Relaxed structures: MoReS2Se2

Biaxial strain was applied to MoReS2Se2 in the (0001) plane. Positive strain is tensile. Indices refer to the conventional cell of the ordered crystal (P-6m2). The atoms and the rest of the lattice relaxed, so that the only stress is the imposed one.

MoReS2Se2 (P-6m2), unstable to distortion according to a learned potential, relaxed in r2SCAN+D3(BJ) (VASP):
{"group": "P-6m2", "cell": {"a": 3.195, "c": 12.696}, "sites": [["Mo", "1e", "2/3", "1/3", 0], ["Re", "1d", "1/3", "2/3", 0.5], ["S", "2h", "1/3", "2/3", 0.122], ["Se", "2i", "2/3", "1/3", 0.365]]}

MoReS2Se2 (P-6m2), -1% biaxial strain in the (0001) plane, relaxed in r2SCAN+D3(BJ) (VASP):
{"group": "P-6m2", "cell": {"a": 3.164, "c": 12.797}, "sites": [["Mo", "1e", "2/3", "1/3", 0], ["Re", "1d", "1/3", "2/3", 0.5], ["S", "2h", "1/3", "2/3", 0.1218], ["Se", "2i", "2/3", "1/3", 0.3643]]}

MoReS2Se2 (P-6m2), -1% biaxial strain in the (0001) plane, relaxed in PBE+D3(BJ) (VASP):
{"group": "P-6m2", "cell": {"a": 3.124, "c": 12.619}, "sites": [["Mo", "1e", "2/3", "1/3", 0], ["Re", "1d", "1/3", "2/3", 0.5], ["S", "2h", "1/3", "2/3", 0.1251], ["Se", "2i", "2/3", "1/3", 0.3587]]}

MoReS2Se2 (P-6m2), -0.5% biaxial strain in the (0001) plane, relaxed in r2SCAN+D3(BJ) (VASP):
{"group": "P-6m2", "cell": {"a": 3.18, "c": 12.746}, "sites": [["Mo", "1e", "2/3", "1/3", 0], ["Re", "1d", "1/3", "2/3", 0.5], ["S", "2h", "1/3", "2/3", 0.1219], ["Se", "2i", "2/3", "1/3", 0.3646]]}

MoReS2Se2 (P-6m2), -0.5% biaxial strain in the (0001) plane, relaxed in PBE+D3(BJ) (VASP):
{"group": "P-6m2", "cell": {"a": 3.14, "c": 12.576}, "sites": [["Mo", "1e", "2/3", "1/3", 0], ["Re", "1d", "1/3", "2/3", 0.5], ["S", "2h", "1/3", "2/3", 0.125], ["Se", "2i", "2/3", "1/3", 0.359]]}

MoReS2Se2 (P-6m2), +0.5% biaxial strain in the (0001) plane, relaxed in r2SCAN+D3(BJ) (VASP):
{"group": "P-6m2", "cell": {"a": 3.212, "c": 12.635}, "sites": [["Mo", "1e", "2/3", "1/3", 0], ["Re", "1d", "1/3", "2/3", 0.5], ["S", "2h", "1/3", "2/3", 0.1222], ["Se", "2i", "2/3", "1/3", 0.3653]]}

MoReS2Se2 (P-6m2), +0.5% biaxial strain in the (0001) plane, relaxed in PBE+D3(BJ) (VASP):
{"group": "P-6m2", "cell": {"a": 3.171, "c": 12.476}, "sites": [["Mo", "1e", "2/3", "1/3", 0], ["Re", "1d", "1/3", "2/3", 0.5], ["S", "2h", "1/3", "2/3", 0.1252], ["Se", "2i", "2/3", "1/3", 0.3596]]}

MoReS2Se2 (P-6m2), +1% biaxial strain in the (0001) plane, relaxed in r2SCAN+D3(BJ) (VASP):
{"group": "P-6m2", "cell": {"a": 3.228, "c": 12.581}, "sites": [["Mo", "1e", "2/3", "1/3", 0], ["Re", "1d", "1/3", "2/3", 0.5], ["S", "2h", "1/3", "2/3", 0.1223], ["Se", "2i", "2/3", "1/3", 0.3657]]}

MoReS2Se2 (P-6m2), +1% biaxial strain in the (0001) plane, relaxed in PBE+D3(BJ) (VASP):
{"group": "P-6m2", "cell": {"a": 3.187, "c": 12.426}, "sites": [["Mo", "1e", "2/3", "1/3", 0], ["Re", "1d", "1/3", "2/3", 0.5], ["S", "2h", "1/3", "2/3", 0.1253], ["Se", "2i", "2/3", "1/3", 0.36]]}

MoReS2Se2 (P-6m2), +1% biaxial strain in the (0001) plane, other dimensions held, relaxed in r2SCAN+D3(BJ) (VASP):
{"group": "P-6m2", "cell": {"a": 3.228, "c": 12.692}, "sites": [["Mo", "1e", "2/3", "1/3", 0], ["Re", "1d", "1/3", "2/3", 0.5], ["S", "2h", "1/3", "2/3", 0.1213], ["Se", "2i", "2/3", "1/3", 0.3667]]}

MoReS2Se2 (P-6m2), +1% biaxial strain in the (0001) plane, other dimensions held, relaxed in PBE+D3(BJ) (VASP):
{"group": "P-6m2", "cell": {"a": 3.187, "c": 12.527}, "sites": [["Mo", "1e", "2/3", "1/3", 0], ["Re", "1d", "1/3", "2/3", 0.5], ["S", "2h", "1/3", "2/3", 0.1244], ["Se", "2i", "2/3", "1/3", 0.3609]]}
